Crystal record: Hf3Cr3C4 (P3m1)

Hf3Cr3C4 was built from Hf3Ti3C4 (P3m1; itself made from Ti3C2 by substitution) by replacing Ti by Cr.

Method
r2SCAN: meta-GGA DFT (VASP), gave the structure
PBEsol: plane-wave DFT (VASP), relaxed for itself
MACE-MPA-0: machine-learned potential, relaxed for itself

Computing times, on virtual CPUs of a shared Intel Xeon server
Method | k-points | One run
r2SCAN (VASP) | 11×11×2 | 4.8 min on 8 CPUs
PBEsol (VASP) | 11×11×2 | 3.8 min on 4 CPUs
r2SCAN+rVV10 (VASP) | 11×11×2 | 37 min on 2 CPUs
MACE-MPA-0 | n/a | under 1 s on 1 CPU
One run is the wall time to compute the 10-atom cell from scratch, at fixed geometry with those k-points, plus any analysis of its bands, orbitals and charges, which differs between methods.

A machine-learned potential finds that this structure, once disturbed, distorts and gains at least 91 meV per atom. Under r2SCAN, the cell relaxed in another spin state than its last run found. The relaxed state has a net moment of 2.4 μB per cell, against 6.7, and lies 0.470 eV per cell lower. The last r2SCAN run on this cell left a force of 1.06 eV/Å and a stress of 2.3 GPa, so it isn't at rest in the electronic state that this run found. That state may be a false one, with values that are far off. r2SCAN tends to overstate a metal's moments. The formation energy's elemental references include diamond-cubic C. The density of states is a broadened average over interpolated bands, and can be 20% or more from the value at the Fermi level itself. The spins were started parallel, and another order may lie lower.

Structure
The crystal is trigonal (P3m1). Its primitive cell in fractional coordinates:
a, b, c = 3.177, 3.177, 14.776 Å; α, β, γ = 90°, 90°, 120°
C 0.6667 0.3333 0.8935
C 0.3333 0.6667 0.418
C 0.6667 0.3333 0.61
C 0.3333 0.6667 0.0875
Cr 0.3333 0.6667 0.8352
Cr 0.6667 0.3333 0.148
Cr 0.3333 0.6667 0.6678
Hf 0.6667 0.3333 0.3365
Hf 0 0 0.9918
Hf 0 0 0.5117

Properties
Method | Formation energy (eV/atom) | Spin moment per atom (μB) | Volume per atom (Å³) | Density of states at E_F (states/eV per atom)
r2SCAN | −0.422 | 0.67 | 12.91 | 0.20
PBEsol | −0.365 | 0.19 | 12.10 | 0.45
MACE-MPA-0 | −0.319 | n/a | 12.36 | n/a

It has no band gap in r2SCAN, and the states at the Fermi level are mainly Cr d and Hf d.

Stability
At 0 K, MACE-MPA-0 finds it unstable, with imaginary vibration at the zone centre (down to 60i cm⁻¹).